Relaxed structures: BaCoNiAs2

Films of BaCoNiAs2 with (100) faces were cut to different thicknesses. Each has the bulk's composition, and bare surfaces. The in-plane lattice was held at the bulk's, and all atoms relaxed.

The (100) surface of BaCoNiAs2 (I-4m2), 4.0 Å film, spin-polarized, relaxed in PBEsol (Quantum ESPRESSO):
10
Lattice="3.9452 0 0 0 12.3266 0 0 0 14.9823" pbc="T T F"
As 1.973 2.352 5.998
As 1.973 9.902 6.049
Ni 0 3.127 6.721
Co 0 9.24 6.838
Ba 0 0.032 7.409
Ba 1.973 6.195 7.574
Co 1.973 3.077 8.145
Ni 1.973 9.29 8.261
As 0 3.739 8.933
As 0 8.515 8.984

The (100) surface of BaCoNiAs2 (I-4m2), 5.9 Å film, relaxed in PBEsol (Quantum ESPRESSO):
15
Lattice="3.9452 0 0 0 12.3266 0 0 0 16.9647" pbc="T T F"
Ba 1.973 6.552 6.184
As 1.973 9.948 6.242
Co 0 9.069 6.722
As 1.973 1.952 7.066
Ni 0 3.003 7.21
Co 1.973 3.841 8.482
As 0 4.947 8.482
As 0 7.741 8.482
Ni 1.973 9.041 8.482
Ba 0 11.994 8.482
Ni 0 3.003 9.755
As 1.973 1.952 9.899
Co 0 9.069 10.242
As 1.973 9.948 10.723
Ba 1.973 6.552 10.781

The (100) surface of BaCoNiAs2 (I-4m2), 7.9 Å film, relaxed in PBEsol (Quantum ESPRESSO):
20
Lattice="3.9452 0 0 0 12.3266 0 0 0 18.947" pbc="T T F"
As 1.973 9.673 6.332
As 1.973 2.459 6.42
Ba 1.973 6.261 6.569
Ni 0 3.386 6.946
Co 0 8.875 6.989
Ba 0 12.287 7.627
Co 1.973 3.38 8.57
Ni 1.973 9.059 8.642
As 0 4.643 8.817
As 0 7.774 8.935
As 1.973 1.611 10.012
As 1.973 10.807 10.13
Ni 0 2.896 10.305
Co 0 9.544 10.377
Ba 1.973 6.123 11.32
Co 1.973 2.711 11.958
Ni 1.973 9.549 12.001
Ba 0 0.098 12.378
As 0 8.622 12.527
As 0 3.51 12.615
